Pd5NiGe4 (Pm)

Pd5NiGe4 was built from Co5NiGe4 (Pm; itself made from Co3Ge2 by substitution) by replacing Co by Pd.

Method
PBEsol: plane-wave DFT (our DFT code), gave the structure
HSE06: hybrid DFT (our DFT code), relaxed for itself
SevenNet-l3i5: machine-learned potential, relaxed for itself

Computing times, on virtual CPUs of a shared AMD EPYC server
Method | k-points | One run
PBEsol (our DFT code) | 7×9×5 | 1.8 min on 1 CPU
r2SCAN (VASP) | 7×9×5 | not given
HSE06 (our DFT code) | 7×9×5 | 87 s on 12 CPUs
SevenNet-l3i5 | n/a | under 1 s on 1 CPU
One run is the wall time to compute the 10-atom cell from scratch, at fixed geometry with those k-points, plus any analysis of its bands, orbitals and charges, which differs between methods.

An atom moved by 1.3 Å as the cell relaxed, so its bonds may not be those that it was built with. The cell's proportions changed by 69% as it relaxed. The properties listed below are for a state with no moment on Ni. HSE06 tends to make a metal's bands too wide and its moments too large, so a GGA is often nearer to measurement. The density of states is a broadened average over interpolated bands, and can be 20% or more from the value at the Fermi level itself.

Structure
Monoclinic, Pm (No. 6), with a = 6.608 Å, b = 3.137 Å, c = 7.312 Å, β = 90.9°
Pd 1b (0.840, 1/2, 0.273), 1a (0.693, 0, 0.969), 1a (0.667, 0, 0.565), 1a (0.167, 0, 0.780), 1b (0.304, 1/2, 0.461)
Ni 1b (0.329, 1/2, 0.064)
Ge 1a (0.056, 0, 0.099), 1a (0.503, 0, 0.257), 1b (0.959, 1/2, 0.593), 1b (0.483, 1/2, 0.773)

Properties
Formation energy (eV/atom): PBEsol gives −0.437, HSE06 gives −0.536, SevenNet-l3i5 gives −0.434
Volume per atom (Å³): PBEsol gives 15.16, HSE06 gives 15.35, SevenNet-l3i5 gives 15.83
Density of states at E_F (states/eV per atom): PBEsol gives 0.21, HSE06 gives 0.16

It has no band gap in PBEsol. It has none in HSE06 either.